Relaxed structures: Sn

Films of Sn were cut with (001), (110), (111) or (311) faces. Each has the bulk's composition, and bare surfaces. The in-plane lattice was held at the bulk's, and all atoms relaxed.

Sn (Fm-3m), relaxed in LDA (VASP):
{"group": "Fm-3m", "cell": {"a": 4.701}, "sites": [["Sn", "4a", 0, 0, 0]]}

The (001) surface of Sn (Fm-3m), 9.5 Å film, relaxed in r2SCAN (VASP):
4
Lattice="3.3839 0 0 0 3.3839 0 0 0 20.1004" pbc="T T F"
Sn 1.692 1.692 6.601
Sn 0 0 8.777
Sn 1.692 1.692 11.323
Sn 0 0 13.499

The (001) surface of Sn (Fm-3m), 9.5 Å film, relaxed in PBEsol (GPAW):
4
Lattice="3.3396 0 0 0 3.3396 0 0 0 20.1004" pbc="T T F"
Sn 1.67 1.67 6.628
Sn 0 0 8.829
Sn 1.67 1.67 11.272
Sn 0 0 13.473

The (001) surface of Sn (Fm-3m), 9.5 Å film, relaxed in LDA (VASP):
4
Lattice="3.3242 0 0 0 3.3242 0 0 0 20.1004" pbc="T T F"
Sn 1.662 1.662 6.644
Sn 0 0 8.837
Sn 1.662 1.662 11.264
Sn 0 0 13.456

The (110) surface of Sn (Fm-3m), 8.4 Å film, relaxed in r2SCAN (VASP):
5
Lattice="3.3839 0 0 0 4.7856 0 0 0 19.6943" pbc="T T F"
Sn 1.692 2.393 6.793
Sn 0 0 8.138
Sn 1.692 2.393 9.847
Sn 0 0 11.556
Sn 1.692 2.393 12.902

The (110) surface of Sn (Fm-3m), 8.4 Å film, relaxed in PBEsol (GPAW):
5
Lattice="3.3396 0 0 0 4.7228 0 0 0 19.6943" pbc="T T F"
Sn 1.67 2.361 6.768
Sn 0 0 8.157
Sn 1.67 2.361 9.847
Sn 0 0 11.537
Sn 1.67 2.361 12.927

The (110) surface of Sn (Fm-3m), 8.4 Å film, relaxed in LDA (VASP):
5
Lattice="3.3242 0 0 0 4.7011 0 0 0 19.6943" pbc="T T F"
Sn 1.662 2.351 6.776
Sn 0 0 8.159
Sn 1.662 2.351 9.847
Sn 0 0 11.535
Sn 1.662 2.351 12.919

The (111) surface of Sn (Fm-3m), 8.2 Å film, relaxed in r2SCAN (VASP):
3
Lattice="3.3839 0 0 -1.692 2.9306 0 0 0 18.4659" pbc="T T F"
Sn 0 1.954 6.764
Sn 1.692 0.977 9.233
Sn 0 0 11.702

The (111) surface of Sn (Fm-3m), 8.2 Å film, relaxed in PBEsol (GPAW):
3
Lattice="3.3396 0 0 -1.6698 2.8921 0 0 0 18.4659" pbc="T T F"
Sn 0 1.928 6.75
Sn 1.67 0.964 9.233
Sn 0 0 11.716

The (111) surface of Sn (Fm-3m), 8.2 Å film, relaxed in LDA (VASP):
3
Lattice="3.3242 0 0 -1.6621 2.8788 0 0 0 18.4659" pbc="T T F"
Sn 0 1.919 6.729
Sn 1.662 0.96 9.233
Sn 0 0 11.737

The (311) surface of Sn (Fm-3m), 8.6 Å film, relaxed in r2SCAN (VASP):
6
Lattice="5.8611 0 0 -0.9769 3.2399 0 0 0 20.1362" pbc="T T F"
Sn 1.243 2.142 6.917
Sn 4.22 1.272 7.759
Sn 1.831 0.552 9.587
Sn 4.03 2.982 10.549
Sn 1.641 2.262 12.377
Sn 4.618 1.392 13.22

The (311) surface of Sn (Fm-3m), 8.6 Å film, relaxed in PBEsol (GPAW):
6
Lattice="5.7843 0 0 -0.964 3.1974 0 0 0 20.1362" pbc="T T F"
Sn 1.346 2.15 6.874
Sn 4.315 1.301 7.801
Sn 1.827 0.551 9.54
Sn 3.957 2.937 10.596
Sn 1.469 2.187 12.335
Sn 4.438 1.338 13.262

The (311) surface of Sn (Fm-3m), 8.6 Å film, relaxed in LDA (VASP):
6
Lattice="5.7577 0 0 -0.9596 3.1827 0 0 0 20.1362" pbc="T T F"
Sn 1.324 2.135 6.9
Sn 4.281 1.291 7.801
Sn 1.817 0.548 9.555
Sn 3.94 2.924 10.581
Sn 1.477 2.181 12.335
Sn 4.433 1.337 13.236
